Relaxed structures: NaLuS2

Biaxial strain was applied to NaLuS2 in the (0001) plane. Positive strain is tensile. Indices refer to the conventional cell of the ordered crystal (R-3m). On the cubic axes of the simpler crystal in which Na and Lu aren't told apart, (0001) is of the type {111}. The atoms and the rest of the lattice relaxed, so that the only stress is the imposed one.

NaLuS2 (R-3m), relaxed in AM05 (VASP):
{"group": "R-3m", "cell": {"a": 3.864, "c": 19.922}, "sites": [["Lu", "3b", 0, 0, 0.5], ["Na", "3a", 0, 0, 0], ["S", "6c", 0, 0, 0.2407]]}

NaLuS2 (R-3m), relaxed in OFR2 (VASP):
{"group": "R-3m", "cell": {"a": 3.851, "c": 19.594}, "sites": [["Lu", "3b", 0, 0, 0.5], ["Na", "3a", 0, 0, 0], ["S", "6c", 0, 0, 0.2421]]}

NaLuS2 (R-3m), relaxed in rev-vdW-DF2 (CP2K):
{"group": "R-3m", "cell": {"a": 3.869, "c": 19.859}, "sites": [["Lu", "3b", 0, 0, 0.5], ["Na", "3a", 0, 0, 0], ["S", "6c", 0, 0, 0.2412]]}

NaLuS2 (R-3m), -3% biaxial strain in the (0001) plane, relaxed in r2SCAN (our DFT code):
{"group": "R-3m", "cell": {"a": 3.769, "c": 20.201}, "sites": [["Lu", "3b", 0, 0, 0.5], ["Na", "3a", 0, 0, 0], ["S", "6c", 0, 0, 0.2422]]}

NaLuS2 (R-3m), -3% biaxial strain in the (0001) plane, relaxed in PBEsol (our DFT code):
{"group": "R-3m", "cell": {"a": 3.734, "c": 20.159}, "sites": [["Lu", "3b", 0, 0, 0.5], ["Na", "3a", 0, 0, 0], ["S", "6c", 0, 0, 0.242]]}

NaLuS2 (R-3m), -3% biaxial strain in the (0001) plane, relaxed in AM05 (VASP):
{"group": "R-3m", "cell": {"a": 3.747, "c": 20.306}, "sites": [["Lu", "3b", 0, 0, 0.5], ["Na", "3a", 0, 0, 0], ["S", "6c", 0, 0, 0.2415]]}

NaLuS2 (R-3m), -3% biaxial strain in the (0001) plane, relaxed in OFR2 (VASP):
{"group": "R-3m", "cell": {"a": 3.735, "c": 20.026}, "sites": [["Lu", "3b", 0, 0, 0.5], ["Na", "3a", 0, 0, 0], ["S", "6c", 0, 0, 0.2428]]}

NaLuS2 (R-3m), -3% biaxial strain in the (0001) plane, relaxed in rev-vdW-DF2 (CP2K):
{"group": "R-3m", "cell": {"a": 3.753, "c": 20.265}, "sites": [["Lu", "3b", 0, 0, 0.5], ["Na", "3a", 0, 0, 0], ["S", "6c", 0, 0, 0.2418]]}

NaLuS2 (R-3m), -1.5% biaxial strain in the (0001) plane, relaxed in r2SCAN (our DFT code):
{"group": "R-3m", "cell": {"a": 3.827, "c": 20.012}, "sites": [["Lu", "3b", 0, 0, 0.5], ["Na", "3a", 0, 0, 0], ["S", "6c", 0, 0, 0.2418]]}

NaLuS2 (R-3m), -1.5% biaxial strain in the (0001) plane, relaxed in PBEsol (our DFT code):
{"group": "R-3m", "cell": {"a": 3.792, "c": 19.958}, "sites": [["Lu", "3b", 0, 0, 0.5], ["Na", "3a", 0, 0, 0], ["S", "6c", 0, 0, 0.2417]]}

NaLuS2 (R-3m), -1.5% biaxial strain in the (0001) plane, relaxed in AM05 (VASP):
{"group": "R-3m", "cell": {"a": 3.805, "c": 20.11}, "sites": [["Lu", "3b", 0, 0, 0.5], ["Na", "3a", 0, 0, 0], ["S", "6c", 0, 0, 0.2411]]}

NaLuS2 (R-3m), -1.5% biaxial strain in the (0001) plane, relaxed in OFR2 (VASP):
{"group": "R-3m", "cell": {"a": 3.793, "c": 19.791}, "sites": [["Lu", "3b", 0, 0, 0.5], ["Na", "3a", 0, 0, 0], ["S", "6c", 0, 0, 0.2425]]}

NaLuS2 (R-3m), -1.5% biaxial strain in the (0001) plane, relaxed in rev-vdW-DF2 (CP2K):
{"group": "R-3m", "cell": {"a": 3.811, "c": 20.061}, "sites": [["Lu", "3b", 0, 0, 0.5], ["Na", "3a", 0, 0, 0], ["S", "6c", 0, 0, 0.2415]]}

NaLuS2 (R-3m), +1.5% biaxial strain in the (0001) plane, relaxed in r2SCAN (our DFT code):
{"group": "R-3m", "cell": {"a": 3.944, "c": 19.635}, "sites": [["Lu", "3b", 0, 0, 0.5], ["Na", "3a", 0, 0, 0], ["S", "6c", 0, 0, 0.2411]]}

NaLuS2 (R-3m), +1.5% biaxial strain in the (0001) plane, relaxed in PBEsol (our DFT code):
{"group": "R-3m", "cell": {"a": 3.907, "c": 19.555}, "sites": [["Lu", "3b", 0, 0, 0.5], ["Na", "3a", 0, 0, 0], ["S", "6c", 0, 0, 0.2409]]}

NaLuS2 (R-3m), +1.5% biaxial strain in the (0001) plane, relaxed in AM05 (VASP):
{"group": "R-3m", "cell": {"a": 3.921, "c": 19.732}, "sites": [["Lu", "3b", 0, 0, 0.5], ["Na", "3a", 0, 0, 0], ["S", "6c", 0, 0, 0.2403]]}

NaLuS2 (R-3m), +1.5% biaxial strain in the (0001) plane, relaxed in OFR2 (VASP):
{"group": "R-3m", "cell": {"a": 3.908, "c": 19.395}, "sites": [["Lu", "3b", 0, 0, 0.5], ["Na", "3a", 0, 0, 0], ["S", "6c", 0, 0, 0.2418]]}

NaLuS2 (R-3m), +1.5% biaxial strain in the (0001) plane, relaxed in rev-vdW-DF2 (CP2K):
{"group": "R-3m", "cell": {"a": 3.927, "c": 19.653}, "sites": [["Lu", "3b", 0, 0, 0.5], ["Na", "3a", 0, 0, 0], ["S", "6c", 0, 0, 0.2408]]}

NaLuS2 (R-3m), +3% biaxial strain in the (0001) plane, relaxed in r2SCAN (our DFT code):
{"group": "R-3m", "cell": {"a": 4.002, "c": 19.446}, "sites": [["Lu", "3b", 0, 0, 0.5], ["Na", "3a", 0, 0, 0], ["S", "6c", 0, 0, 0.2407]]}

NaLuS2 (R-3m), +3% biaxial strain in the (0001) plane, relaxed in PBEsol (our DFT code):
{"group": "R-3m", "cell": {"a": 3.965, "c": 19.352}, "sites": [["Lu", "3b", 0, 0, 0.5], ["Na", "3a", 0, 0, 0], ["S", "6c", 0, 0, 0.2405]]}

NaLuS2 (R-3m), +3% biaxial strain in the (0001) plane, relaxed in AM05 (VASP):
{"group": "R-3m", "cell": {"a": 3.979, "c": 19.543}, "sites": [["Lu", "3b", 0, 0, 0.5], ["Na", "3a", 0, 0, 0], ["S", "6c", 0, 0, 0.2398]]}

NaLuS2 (R-3m), +3% biaxial strain in the (0001) plane, relaxed in OFR2 (VASP):
{"group": "R-3m", "cell": {"a": 3.966, "c": 19.21}, "sites": [["Lu", "3b", 0, 0, 0.5], ["Na", "3a", 0, 0, 0], ["S", "6c", 0, 0, 0.2414]]}

NaLuS2 (R-3m), +3% biaxial strain in the (0001) plane, relaxed in rev-vdW-DF2 (CP2K):
{"group": "R-3m", "cell": {"a": 3.985, "c": 19.419}, "sites": [["Lu", "3b", 0, 0, 0.5], ["Na", "3a", 0, 0, 0], ["S", "6c", 0, 0, 0.2405]]}

NaLuS2 (R-3m), +3% biaxial strain in the (0001) plane, other dimensions held, relaxed in r2SCAN (our DFT code):
{"group": "R-3m", "cell": {"a": 4.002, "c": 19.823}, "sites": [["Lu", "3b", 0, 0, 0.5], ["Na", "3a", 0, 0, 0], ["S", "6c", 0, 0, 0.2398]]}

NaLuS2 (R-3m), +3% biaxial strain in the (0001) plane, other dimensions held, relaxed in PBEsol (our DFT code):
{"group": "R-3m", "cell": {"a": 3.965, "c": 19.757}, "sites": [["Lu", "3b", 0, 0, 0.5], ["Na", "3a", 0, 0, 0], ["S", "6c", 0, 0, 0.2396]]}

NaLuS2 (R-3m), +3% biaxial strain in the (0001) plane, other dimensions held, relaxed in AM05 (VASP):
{"group": "R-3m", "cell": {"a": 3.979, "c": 19.919}, "sites": [["Lu", "3b", 0, 0, 0.5], ["Na", "3a", 0, 0, 0], ["S", "6c", 0, 0, 0.239]]}

NaLuS2 (R-3m), +3% biaxial strain in the (0001) plane, other dimensions held, relaxed in OFR2 (VASP):
{"group": "R-3m", "cell": {"a": 3.966, "c": 19.591}, "sites": [["Lu", "3b", 0, 0, 0.5], ["Na", "3a", 0, 0, 0], ["S", "6c", 0, 0, 0.2405]]}

NaLuS2 (R-3m), +3% biaxial strain in the (0001) plane, other dimensions held, relaxed in rev-vdW-DF2 (CP2K):
{"group": "R-3m", "cell": {"a": 3.985, "c": 19.859}, "sites": [["Lu", "3b", 0, 0, 0.5], ["Na", "3a", 0, 0, 0], ["S", "6c", 0, 0, 0.2395]]}
